Relaxed structures: Rb2SiF2Cl4

In Rb2SiF2Cl4, a fraction x of the Rb atoms was replaced by K. Every composition used one cell of 9 atoms with 2 of these sites, and the atoms and the lattice relaxed.

Rb2SiF2Cl4 (C2/m), relaxed in r2SCAN (our DFT code):
{"group": "C2/m", "cell": {"a": 11.529, "b": 6.982, "c": 6.965, "beta": 126.53}, "sites": [["Cl", "8j", 0.0204, 0.2281, 0.2474], ["F", "4i", 0.1766, 0, 0.1432], ["Rb", "4i", 0.2497, 0, 0.7805], ["Si", "2a", 0, 0, 0]]}

Rb2SiF2Cl4 (C2/m), relaxed in vdW-DF3-opt1 (Quantum ESPRESSO):
{"group": "C2/m", "cell": {"a": 11.366, "b": 6.786, "c": 6.802, "beta": 126.75}, "sites": [["Cl", "8j", 0.0215, 0.2343, 0.2539], ["F", "4i", 0.1826, 0, 0.1498], ["Rb", "4i", 0.2496, 0, 0.7831], ["Si", "2a", 0, 0, 0]]}

Rb2SiF2Cl4 (C2/m), relaxed in WC (SIESTA):
{"group": "C2/m", "cell": {"a": 11.438, "b": 6.895, "c": 6.856, "beta": 125.96}, "sites": [["Cl", "8j", 0.0204, 0.2317, 0.2514], ["F", "4i", 0.1805, 0, 0.1451], ["Rb", "4i", 0.2496, 0, 0.7808], ["Si", "2a", 0, 0, 0]]}

KRbSiF2Cl4 (Cm), relaxed in PBEsol (our DFT code) (doubtful: two programs disagree under PBEsol):
{"group": "Cm", "cell": {"a": 11.211, "b": 6.901, "c": 6.853, "beta": 126.53}, "sites": [["Cl", "4b", 0.0219, 0.2305, 0.2504], ["Cl", "4b", 0.478, 0.2707, 0.7483], ["F", "2a", 0.1826, 0, 0.1454], ["F", "2a", 0.3172, 0.5, 0.8564], ["K", "2a", 0.2506, 0.5, 0.22], ["Rb", "2a", 0.25, 0, 0.7808], ["Si", "2a", 0.4998, 0.5, 0]]}

KRbSiF2Cl4 (Cm), relaxed in vdW-DF3-opt1 (Quantum ESPRESSO):
{"group": "Cm", "cell": {"a": 11.103, "b": 6.75, "c": 6.742, "beta": 127.26}, "sites": [["Cl", "4b", 0.0244, 0.2361, 0.2576], ["Cl", "4b", 0.4757, 0.2654, 0.7413], ["F", "2a", 0.1877, 0, 0.1522], ["F", "2a", 0.3123, 0.5, 0.8511], ["K", "2a", 0.2501, 0.5, 0.2126], ["Rb", "2a", 0.2499, 0, 0.786], ["Si", "2a", 0.4999, 0.5, 0.0003]]}

KRbSiF2Cl4 (Cm), relaxed in WC (SIESTA):
{"group": "Cm", "cell": {"a": 11.202, "b": 6.86, "c": 6.795, "beta": 126.23}, "sites": [["Cl", "4b", 0.0238, 0.2335, 0.2554], ["Cl", "4b", 0.4761, 0.2681, 0.7434], ["F", "2a", 0.1844, 0, 0.1446], ["F", "2a", 0.3154, 0.5, 0.8587], ["K", "2a", 0.2507, 0.5, 0.2144], ["Rb", "2a", 0.2499, 0, 0.7845], ["Si", "2a", 0.4999, 0.5, 0.0003]]}

K2SiF2Cl4 (C2/m), relaxed in PBEsol (our DFT code) (doubtful: two programs disagree under PBEsol):
{"group": "C2/m", "cell": {"a": 10.929, "b": 6.84, "c": 6.773, "beta": 126.74}, "sites": [["Cl", "8j", 0.0243, 0.2318, 0.2553], ["F", "4i", 0.1876, 0, 0.1443], ["K", "4i", 0.2499, 0, 0.7837], ["Si", "2a", 0, 0, 0]]}

K2SiF2Cl4 (C2/m), relaxed in WC (SIESTA):
{"group": "C2/m", "cell": {"a": 10.94, "b": 6.804, "c": 6.73, "beta": 126.57}, "sites": [["Cl", "8j", 0.0268, 0.2343, 0.2602], ["F", "4i", 0.1892, 0, 0.1422], ["K", "4i", 0.2498, 0, 0.7885], ["Si", "2a", 0, 0, 0]]}
